Relaxed structures: NiCr2O4

A uniaxial stress strained NiCr2O4 along [001]. Positive strain is tensile. The atoms and the rest of the lattice relaxed, so that the only stress is the imposed one.

NiCr2O4 (Fd-3m), -0.75% uniaxial strain along [001], spin-polarized, relaxed in PBEsol (Quantum ESPRESSO):
{"group": "I4_1/amd", "origin": 2, "cell": {"a": 5.83, "c": 8.155}, "sites": [["Cr", "8d", 0, 0, 0.5], ["Ni", "4a", 0, 0.25, 0.875], ["O", "16h", 0, 0.0247, 0.2603]]}

NiCr2O4 (Fd-3m), -1.5% uniaxial strain along [001], spin-polarized, relaxed in PBEsol (Quantum ESPRESSO):
{"group": "I4_1/amd", "origin": 2, "cell": {"a": 5.849, "c": 8.094}, "sites": [["Cr", "8d", 0, 0, 0.5], ["Ni", "4a", 0, 0.25, 0.875], ["O", "16h", 0, 0.026, 0.2588]]}

NiCr2O4 (Fd-3m), -2.25% uniaxial strain along [001], spin-polarized, relaxed in PBEsol (Quantum ESPRESSO):
{"group": "I4_1/amd", "origin": 2, "cell": {"a": 5.864, "c": 8.032}, "sites": [["Cr", "8d", 0, 0, 0.5], ["Ni", "4a", 0, 0.25, 0.875], ["O", "16h", 0, 0.0272, 0.2574]]}

NiCr2O4 (Fd-3m), -2.25% uniaxial strain along [001], other dimensions held, spin-polarized, relaxed in PBEsol (Quantum ESPRESSO):
{"group": "I4_1/amd", "origin": 2, "cell": {"a": 5.811, "c": 8.032}, "sites": [["Cr", "8d", 0, 0, 0.5], ["Ni", "4a", 0, 0.25, 0.875], ["O", "16h", 0, 0.0255, 0.2582]]}
